Relaxed structures: Mg4ZnHgAs4

A uniaxial stress strained Mg4ZnHgAs4 along [0001]. Positive strain is tensile. The atoms and the rest of the lattice relaxed, so that the only stress is the imposed one.

Mg4ZnHgAs4 (P3m1), relaxed in HSE06 (VASP):
{"group": "P3m1", "cell": {"a": 4.213, "c": 13.578}, "sites": [["As", "1a", 0, 0, 0.0652], ["As", "1a", 0, 0, 0.5789], ["As", "1b", "1/3", "2/3", 0.2907], ["As", "1b", "1/3", "2/3", 0.8051], ["Hg", "1a", 0, 0, 0.373], ["Mg", "1b", "1/3", "2/3", 0.0005], ["Mg", "1b", "1/3", "2/3", 0.5026], ["Mg", "1c", "2/3", "1/3", 0.1767], ["Mg", "1c", "2/3", "1/3", 0.6868], ["Zn", "1a", 0, 0, 0.8684]]}

Mg4ZnHgAs4 (P3m1), relaxed in PBEsol (GPAW):
{"group": "P3m1", "cell": {"a": 4.199, "c": 13.514}, "sites": [["As", "1a", 0, 0, 0.066], ["As", "1a", 0, 0, 0.5807], ["As", "1b", "1/3", "2/3", 0.2885], ["As", "1b", "1/3", "2/3", 0.8038], ["Hg", "1a", 0, 0, 0.374], ["Mg", "1b", "1/3", "2/3", 0.5014], ["Mg", "1b", "1/3", "2/3", 0.9993], ["Mg", "1c", "2/3", "1/3", 0.1771], ["Mg", "1c", "2/3", "1/3", 0.6874], ["Zn", "1a", 0, 0, 0.8697]]}

Mg4ZnHgAs4 (P3m1), relaxed in r2SCAN (VASP):
{"group": "P3m1", "cell": {"a": 4.202, "c": 13.627}, "sites": [["As", "1a", 0, 0, 0.0646], ["As", "1a", 0, 0, 0.5795], ["As", "1b", "1/3", "2/3", 0.2899], ["As", "1b", "1/3", "2/3", 0.8055], ["Hg", "1a", 0, 0, 0.3743], ["Mg", "1b", "1/3", "2/3", 0.5017], ["Mg", "1b", "1/3", "2/3", 0.9994], ["Mg", "1c", "2/3", "1/3", 0.1765], ["Mg", "1c", "2/3", "1/3", 0.6871], ["Zn", "1a", 0, 0, 0.8694]]}

Mg4ZnHgAs4 (P3m1), relaxed in LDA (VASP):
{"group": "P3m1", "cell": {"a": 4.156, "c": 13.407}, "sites": [["As", "1a", 0, 0, 0.0661], ["As", "1a", 0, 0, 0.5811], ["As", "1b", "1/3", "2/3", 0.2882], ["As", "1b", "1/3", "2/3", 0.8039], ["Hg", "1a", 0, 0, 0.3749], ["Mg", "1b", "1/3", "2/3", 0.5008], ["Mg", "1b", "1/3", "2/3", 0.999], ["Mg", "1c", "2/3", "1/3", 0.1768], ["Mg", "1c", "2/3", "1/3", 0.6871], ["Zn", "1a", 0, 0, 0.8699]]}

Mg4ZnHgAs4 (P3m1), relaxed in TPSS (VASP):
{"group": "P3m1", "cell": {"a": 4.231, "c": 13.63}, "sites": [["As", "1a", 0, 0, 0.0655], ["As", "1a", 0, 0, 0.5808], ["As", "1b", "1/3", "2/3", 0.2874], ["As", "1b", "1/3", "2/3", 0.8036], ["Hg", "1a", 0, 0, 0.3745], ["Mg", "1b", "1/3", "2/3", 0.5014], ["Mg", "1b", "1/3", "2/3", 0.9992], ["Mg", "1c", "2/3", "1/3", 0.1776], ["Mg", "1c", "2/3", "1/3", 0.6881], ["Zn", "1a", 0, 0, 0.8698]]}

Mg4ZnHgAs4 (P3m1), -1.5% uniaxial strain along [0001], relaxed in HSE06 (VASP):
{"group": "P3m1", "cell": {"a": 4.227, "c": 13.373}, "sites": [["As", "1a", 0, 0, 0.0652], ["As", "1a", 0, 0, 0.5792], ["As", "1b", "1/3", "2/3", 0.2896], ["As", "1b", "1/3", "2/3", 0.8041], ["Hg", "1a", 0, 0, 0.3724], ["Mg", "1b", "1/3", "2/3", 0.0014], ["Mg", "1b", "1/3", "2/3", 0.5029], ["Mg", "1c", "2/3", "1/3", 0.1772], ["Mg", "1c", "2/3", "1/3", 0.6874], ["Zn", "1a", 0, 0, 0.8683]]}

Mg4ZnHgAs4 (P3m1), -1.5% uniaxial strain along [0001], relaxed in PBEsol (GPAW):
{"group": "P3m1", "cell": {"a": 4.214, "c": 13.312}, "sites": [["As", "1a", 0, 0, 0.0661], ["As", "1a", 0, 0, 0.5811], ["As", "1b", "1/3", "2/3", 0.2875], ["As", "1b", "1/3", "2/3", 0.8028], ["Hg", "1a", 0, 0, 0.3733], ["Mg", "1b", "1/3", "2/3", 0.0002], ["Mg", "1b", "1/3", "2/3", 0.5018], ["Mg", "1c", "2/3", "1/3", 0.1775], ["Mg", "1c", "2/3", "1/3", 0.688], ["Zn", "1a", 0, 0, 0.8695]]}

Mg4ZnHgAs4 (P3m1), -1.5% uniaxial strain along [0001], relaxed in r2SCAN (VASP):
{"group": "P3m1", "cell": {"a": 4.215, "c": 13.422}, "sites": [["As", "1a", 0, 0, 0.0646], ["As", "1a", 0, 0, 0.5798], ["As", "1b", "1/3", "2/3", 0.289], ["As", "1b", "1/3", "2/3", 0.8044], ["Hg", "1a", 0, 0, 0.3738], ["Mg", "1b", "1/3", "2/3", 0.0003], ["Mg", "1b", "1/3", "2/3", 0.502], ["Mg", "1c", "2/3", "1/3", 0.1771], ["Mg", "1c", "2/3", "1/3", 0.6877], ["Zn", "1a", 0, 0, 0.8691]]}

Mg4ZnHgAs4 (P3m1), -1.5% uniaxial strain along [0001], relaxed in LDA (VASP):
{"group": "P3m1", "cell": {"a": 4.17, "c": 13.205}, "sites": [["As", "1a", 0, 0, 0.0662], ["As", "1a", 0, 0, 0.5815], ["As", "1b", "1/3", "2/3", 0.2871], ["As", "1b", "1/3", "2/3", 0.8029], ["Hg", "1a", 0, 0, 0.3741], ["Mg", "1b", "1/3", "2/3", 0.5012], ["Mg", "1b", "1/3", "2/3", 0], ["Mg", "1c", "2/3", "1/3", 0.1773], ["Mg", "1c", "2/3", "1/3", 0.6877], ["Zn", "1a", 0, 0, 0.8698]]}

Mg4ZnHgAs4 (P3m1), -1.5% uniaxial strain along [0001], relaxed in TPSS (VASP):
{"group": "P3m1", "cell": {"a": 4.246, "c": 13.424}, "sites": [["As", "1a", 0, 0, 0.0656], ["As", "1a", 0, 0, 0.5811], ["As", "1b", "1/3", "2/3", 0.2864], ["As", "1b", "1/3", "2/3", 0.8026], ["Hg", "1a", 0, 0, 0.3738], ["Mg", "1b", "1/3", "2/3", 0.0002], ["Mg", "1b", "1/3", "2/3", 0.5017], ["Mg", "1c", "2/3", "1/3", 0.1781], ["Mg", "1c", "2/3", "1/3", 0.6887], ["Zn", "1a", 0, 0, 0.8696]]}

Mg4ZnHgAs4 (P3m1), -3% uniaxial strain along [0001], relaxed in HSE06 (VASP):
{"group": "P3m1", "cell": {"a": 4.241, "c": 13.169}, "sites": [["As", "1a", 0, 0, 0.0654], ["As", "1a", 0, 0, 0.5796], ["As", "1b", "1/3", "2/3", 0.2884], ["As", "1b", "1/3", "2/3", 0.8032], ["Hg", "1a", 0, 0, 0.3717], ["Mg", "1b", "1/3", "2/3", 0.0025], ["Mg", "1b", "1/3", "2/3", 0.5033], ["Mg", "1c", "2/3", "1/3", 0.1776], ["Mg", "1c", "2/3", "1/3", 0.6879], ["Zn", "1a", 0, 0, 0.8681]]}

Mg4ZnHgAs4 (P3m1), -3% uniaxial strain along [0001], relaxed in PBEsol (GPAW):
{"group": "P3m1", "cell": {"a": 4.23, "c": 13.109}, "sites": [["As", "1a", 0, 0, 0.0663], ["As", "1a", 0, 0, 0.5816], ["As", "1b", "1/3", "2/3", 0.2863], ["As", "1b", "1/3", "2/3", 0.8018], ["Hg", "1a", 0, 0, 0.3725], ["Mg", "1b", "1/3", "2/3", 0.0014], ["Mg", "1b", "1/3", "2/3", 0.5023], ["Mg", "1c", "2/3", "1/3", 0.178], ["Mg", "1c", "2/3", "1/3", 0.6886], ["Zn", "1a", 0, 0, 0.8691]]}

Mg4ZnHgAs4 (P3m1), -3% uniaxial strain along [0001], relaxed in r2SCAN (VASP):
{"group": "P3m1", "cell": {"a": 4.23, "c": 13.218}, "sites": [["As", "1a", 0, 0, 0.0648], ["As", "1a", 0, 0, 0.5802], ["As", "1b", "1/3", "2/3", 0.2879], ["As", "1b", "1/3", "2/3", 0.8035], ["Hg", "1a", 0, 0, 0.373], ["Mg", "1b", "1/3", "2/3", 0.0014], ["Mg", "1b", "1/3", "2/3", 0.5023], ["Mg", "1c", "2/3", "1/3", 0.1776], ["Mg", "1c", "2/3", "1/3", 0.6883], ["Zn", "1a", 0, 0, 0.8689]]}

Mg4ZnHgAs4 (P3m1), -3% uniaxial strain along [0001], relaxed in LDA (VASP):
{"group": "P3m1", "cell": {"a": 4.186, "c": 13.004}, "sites": [["As", "1a", 0, 0, 0.0665], ["As", "1a", 0, 0, 0.582], ["As", "1b", "1/3", "2/3", 0.286], ["As", "1b", "1/3", "2/3", 0.8019], ["Hg", "1a", 0, 0, 0.3732], ["Mg", "1b", "1/3", "2/3", 0.0012], ["Mg", "1b", "1/3", "2/3", 0.5016], ["Mg", "1c", "2/3", "1/3", 0.1777], ["Mg", "1c", "2/3", "1/3", 0.6883], ["Zn", "1a", 0, 0, 0.8695]]}

Mg4ZnHgAs4 (P3m1), -3% uniaxial strain along [0001], relaxed in TPSS (VASP):
{"group": "P3m1", "cell": {"a": 4.262, "c": 13.22}, "sites": [["As", "1a", 0, 0, 0.0658], ["As", "1a", 0, 0, 0.5816], ["As", "1b", "1/3", "2/3", 0.2855], ["As", "1b", "1/3", "2/3", 0.8016], ["Hg", "1a", 0, 0, 0.373], ["Mg", "1b", "1/3", "2/3", 0.0013], ["Mg", "1b", "1/3", "2/3", 0.5021], ["Mg", "1c", "2/3", "1/3", 0.1785], ["Mg", "1c", "2/3", "1/3", 0.6892], ["Zn", "1a", 0, 0, 0.8692]]}

Mg4ZnHgAs4 (P3m1), -4.5% uniaxial strain along [0001], relaxed in HSE06 (VASP):
{"group": "P3m1", "cell": {"a": 4.257, "c": 12.966}, "sites": [["As", "1a", 0, 0, 0.0656], ["As", "1a", 0, 0, 0.5801], ["As", "1b", "1/3", "2/3", 0.2873], ["As", "1b", "1/3", "2/3", 0.8022], ["Hg", "1a", 0, 0, 0.3709], ["Mg", "1b", "1/3", "2/3", 0.0038], ["Mg", "1b", "1/3", "2/3", 0.504], ["Mg", "1c", "2/3", "1/3", 0.1779], ["Mg", "1c", "2/3", "1/3", 0.6884], ["Zn", "1a", 0, 0, 0.8676]]}

Mg4ZnHgAs4 (P3m1), -4.5% uniaxial strain along [0001], relaxed in PBEsol (GPAW):
{"group": "P3m1", "cell": {"a": 4.248, "c": 12.906}, "sites": [["As", "1a", 0, 0, 0.0664], ["As", "1a", 0, 0, 0.5821], ["As", "1b", "1/3", "2/3", 0.2852], ["As", "1b", "1/3", "2/3", 0.8008], ["Hg", "1a", 0, 0, 0.3715], ["Mg", "1b", "1/3", "2/3", 0.0028], ["Mg", "1b", "1/3", "2/3", 0.5029], ["Mg", "1c", "2/3", "1/3", 0.1783], ["Mg", "1c", "2/3", "1/3", 0.6891], ["Zn", "1a", 0, 0, 0.8685]]}

Mg4ZnHgAs4 (P3m1), -4.5% uniaxial strain along [0001], relaxed in r2SCAN (VASP):
{"group": "P3m1", "cell": {"a": 4.246, "c": 13.013}, "sites": [["As", "1a", 0, 0, 0.065], ["As", "1a", 0, 0, 0.5805], ["As", "1b", "1/3", "2/3", 0.2868], ["As", "1b", "1/3", "2/3", 0.8026], ["Hg", "1a", 0, 0, 0.372], ["Mg", "1b", "1/3", "2/3", 0.0027], ["Mg", "1b", "1/3", "2/3", 0.5028], ["Mg", "1c", "2/3", "1/3", 0.1779], ["Mg", "1c", "2/3", "1/3", 0.6888], ["Zn", "1a", 0, 0, 0.8687]]}

Mg4ZnHgAs4 (P3m1), -4.5% uniaxial strain along [0001], relaxed in LDA (VASP):
{"group": "P3m1", "cell": {"a": 4.204, "c": 12.803}, "sites": [["As", "1a", 0, 0, 0.0666], ["As", "1a", 0, 0, 0.5825], ["As", "1b", "1/3", "2/3", 0.2849], ["As", "1b", "1/3", "2/3", 0.801], ["Hg", "1a", 0, 0, 0.3722], ["Mg", "1b", "1/3", "2/3", 0.0026], ["Mg", "1b", "1/3", "2/3", 0.5023], ["Mg", "1c", "2/3", "1/3", 0.1781], ["Mg", "1c", "2/3", "1/3", 0.6888], ["Zn", "1a", 0, 0, 0.8688]]}

Mg4ZnHgAs4 (P3m1), -4.5% uniaxial strain along [0001], relaxed in TPSS (VASP):
{"group": "P3m1", "cell": {"a": 4.281, "c": 13.015}, "sites": [["As", "1a", 0, 0, 0.066], ["As", "1a", 0, 0, 0.582], ["As", "1b", "1/3", "2/3", 0.2845], ["As", "1b", "1/3", "2/3", 0.8007], ["Hg", "1a", 0, 0, 0.372], ["Mg", "1b", "1/3", "2/3", 0.0026], ["Mg", "1b", "1/3", "2/3", 0.5027], ["Mg", "1c", "2/3", "1/3", 0.1789], ["Mg", "1c", "2/3", "1/3", 0.6897], ["Zn", "1a", 0, 0, 0.8687]]}

Mg4ZnHgAs4 (P3m1), -4.5% uniaxial strain along [0001], other dimensions held, relaxed in HSE06 (VASP):
{"group": "P3m1", "cell": {"a": 4.213, "c": 12.966}, "sites": [["As", "1a", 0, 0, 0.0661], ["As", "1a", 0, 0, 0.5807], ["As", "1b", "1/3", "2/3", 0.2869], ["As", "1b", "1/3", "2/3", 0.8021], ["Hg", "1a", 0, 0, 0.3716], ["Mg", "1b", "1/3", "2/3", 0.003], ["Mg", "1b", "1/3", "2/3", 0.5036], ["Mg", "1c", "2/3", "1/3", 0.1777], ["Mg", "1c", "2/3", "1/3", 0.6882], ["Zn", "1a", 0, 0, 0.8678]]}

Mg4ZnHgAs4 (P3m1), -4.5% uniaxial strain along [0001], other dimensions held, relaxed in PBEsol (GPAW):
{"group": "P3m1", "cell": {"a": 4.199, "c": 12.906}, "sites": [["As", "1a", 0, 0, 0.067], ["As", "1a", 0, 0, 0.5827], ["As", "1b", "1/3", "2/3", 0.2849], ["As", "1b", "1/3", "2/3", 0.8007], ["Hg", "1a", 0, 0, 0.3724], ["Mg", "1b", "1/3", "2/3", 0.0019], ["Mg", "1b", "1/3", "2/3", 0.5025], ["Mg", "1c", "2/3", "1/3", 0.1779], ["Mg", "1c", "2/3", "1/3", 0.6888], ["Zn", "1a", 0, 0, 0.8688]]}

Mg4ZnHgAs4 (P3m1), -4.5% uniaxial strain along [0001], other dimensions held, relaxed in r2SCAN (VASP):
{"group": "P3m1", "cell": {"a": 4.202, "c": 13.013}, "sites": [["As", "1a", 0, 0, 0.0655], ["As", "1a", 0, 0, 0.5811], ["As", "1b", "1/3", "2/3", 0.2864], ["As", "1b", "1/3", "2/3", 0.8025], ["Hg", "1a", 0, 0, 0.3728], ["Mg", "1b", "1/3", "2/3", 0.002], ["Mg", "1b", "1/3", "2/3", 0.5025], ["Mg", "1c", "2/3", "1/3", 0.1776], ["Mg", "1c", "2/3", "1/3", 0.6886], ["Zn", "1a", 0, 0, 0.8689]]}

Mg4ZnHgAs4 (P3m1), -4.5% uniaxial strain along [0001], other dimensions held, relaxed in LDA (VASP):
{"group": "P3m1", "cell": {"a": 4.156, "c": 12.803}, "sites": [["As", "1a", 0, 0, 0.0671], ["As", "1a", 0, 0, 0.5831], ["As", "1b", "1/3", "2/3", 0.2845], ["As", "1b", "1/3", "2/3", 0.8009], ["Hg", "1a", 0, 0, 0.3731], ["Mg", "1b", "1/3", "2/3", 0.0017], ["Mg", "1b", "1/3", "2/3", 0.502], ["Mg", "1c", "2/3", "1/3", 0.1777], ["Mg", "1c", "2/3", "1/3", 0.6886], ["Zn", "1a", 0, 0, 0.8692]]}

Mg4ZnHgAs4 (P3m1), -4.5% uniaxial strain along [0001], other dimensions held, relaxed in TPSS (VASP):
{"group": "P3m1", "cell": {"a": 4.231, "c": 13.015}, "sites": [["As", "1a", 0, 0, 0.0665], ["As", "1a", 0, 0, 0.5827], ["As", "1b", "1/3", "2/3", 0.2842], ["As", "1b", "1/3", "2/3", 0.8007], ["Hg", "1a", 0, 0, 0.373], ["Mg", "1b", "1/3", "2/3", 0.0018], ["Mg", "1b", "1/3", "2/3", 0.5023], ["Mg", "1c", "2/3", "1/3", 0.1785], ["Mg", "1c", "2/3", "1/3", 0.6894], ["Zn", "1a", 0, 0, 0.8689]]}
